Relaxed structures: AgSnCrSe3

Films of AgSnCrSe3 with (010) faces were cut to different thicknesses. Each has the bulk's composition, and bare surfaces. Indices refer to the conventional cell of the ordered crystal (Cmcm). The in-plane lattice was held at the bulk's, and all atoms relaxed.

The (010) surface of AgSnCrSe3 (Cmcm), 7.2 Å film, spin-polarized, relaxed in PBEsol:
12
Lattice="10.1233 0 0 0 3.7196 0 0 0 18.039" pbc="T T F"
Sn 7.592 0 6.423
Ag 2.531 0 6.793
Se 0.176 0 7.343
Se 4.885 0 7.343
Se 7.592 1.86 8.406
Cr 0 1.86 9.02
Cr 5.062 1.86 9.02
Se 2.531 1.86 9.633
Se 5.238 0 10.696
Se 9.947 0 10.696
Ag 7.592 0 11.246
Sn 2.531 0 11.616

The (010) surface of AgSnCrSe3 (Cmcm), 7.2 Å film, spin-polarized, relaxed in r2SCAN:
12
Lattice="10.2926 0 0 0 3.7743 0 0 0 18.039" pbc="T T F"
Sn 7.719 0 6.434
Ag 2.573 0 6.772
Se 0.186 0 7.311
Se 4.96 0 7.311
Se 7.719 1.887 8.39
Cr 0 1.887 9.02
Cr 5.146 1.887 9.02
Se 2.573 1.887 9.649
Se 5.333 0 10.728
Se 10.106 0 10.728
Ag 7.719 0 11.267
Sn 2.573 0 11.605

The (010) surface of AgSnCrSe3 (Cmcm), 14.4 Å film, spin-polarized, relaxed in PBEsol:
24
Lattice="10.1233 0 0 0 3.7196 0 0 0 25.2164" pbc="T T F"
Sn 7.592 0 6.395
Ag 2.531 0 6.794
Se 0.167 0 7.304
Se 4.895 0 7.304
Se 7.592 1.86 8.381
Cr 5.085 1.86 8.987
Cr 10.1 1.86 8.987
Se 2.531 1.86 9.52
Se 5.265 0 10.651
Se 9.92 0 10.651
Sn 2.531 0 11.498
Ag 7.592 0 11.562
Ag 2.531 1.86 13.654
Sn 7.592 1.86 13.718
Se 0.203 1.86 14.565
Se 4.858 1.86 14.565
Se 7.592 0 15.696
Cr 0.024 0 16.23
Cr 5.038 0 16.23
Se 2.531 0 16.836
Se 5.229 1.86 17.913
Se 9.956 1.86 17.913
Ag 7.592 1.86 18.423
Sn 2.531 1.86 18.822

The (010) surface of AgSnCrSe3 (Cmcm), 21.5 Å film, spin-polarized, relaxed in PBEsol:
36
Lattice="10.1233 0 0 0 3.7196 0 0 0 32.3939" pbc="T T F"
Sn 7.592 0 6.373
Ag 2.531 0 6.77
Se 0.167 0 7.282
Se 4.894 0 7.282
Se 7.592 1.86 8.359
Cr 5.086 1.86 8.964
Cr 10.099 1.86 8.964
Se 2.531 1.86 9.497
Se 5.265 0 10.63
Se 9.92 0 10.63
Sn 2.531 0 11.475
Ag 7.592 0 11.534
Ag 2.531 1.86 13.631
Sn 7.592 1.86 13.697
Se 0.195 1.86 14.527
Se 4.867 1.86 14.527
Se 7.592 0 15.678
Cr 0 0 16.197
Cr 5.062 0 16.197
Se 2.531 0 16.716
Se 5.256 1.86 17.867
Se 9.929 1.86 17.867
Sn 2.531 1.86 18.697
Ag 7.592 1.86 18.763
Ag 2.531 0 20.86
Sn 7.592 0 20.919
Se 0.203 0 21.764
Se 4.859 0 21.764
Se 7.592 1.86 22.897
Cr 0.024 1.86 23.43
Cr 5.038 1.86 23.43
Se 2.531 1.86 24.035
Se 5.229 0 25.112
Se 9.956 0 25.112
Ag 7.592 0 25.624
Sn 2.531 0 26.021

The (010) surface of AgSnCrSe3 (Cmcm), 21.5 Å film, spin-polarized, relaxed in r2SCAN:
36
Lattice="10.2926 0 0 0 3.7743 0 0 0 32.3939" pbc="T T F"
Sn 7.719 0 6.31
Ag 2.573 0 6.651
Se 0.18 0 7.168
Se 4.966 0 7.168
Se 7.719 1.887 8.268
Cr 5.167 1.887 8.88
Cr 10.272 1.887 8.88
Se 2.573 1.887 9.444
Se 5.352 0 10.582
Se 10.086 0 10.582
Sn 2.573 0 11.387
Ag 7.719 0 11.477
Ag 2.573 1.887 13.61
Sn 7.719 1.887 13.706
Se 0.198 1.887 14.493
Se 4.948 1.887 14.493
Se 7.719 0 15.652
Cr 0 0 16.197
Cr 5.146 0 16.197
Se 2.573 0 16.742
Se 5.345 1.887 17.901
Se 10.094 1.887 17.901
Sn 2.573 1.887 18.688
Ag 7.719 1.887 18.784
Ag 2.573 0 20.917
Sn 7.719 0 21.007
Se 0.206 0 21.812
Se 4.94 0 21.812
Se 7.719 1.887 22.95
Cr 0.021 1.887 23.514
Cr 5.125 1.887 23.514
Se 2.573 1.887 24.126
Se 5.327 0 25.226
Se 10.112 0 25.226
Ag 7.719 0 25.743
Sn 2.573 0 26.084
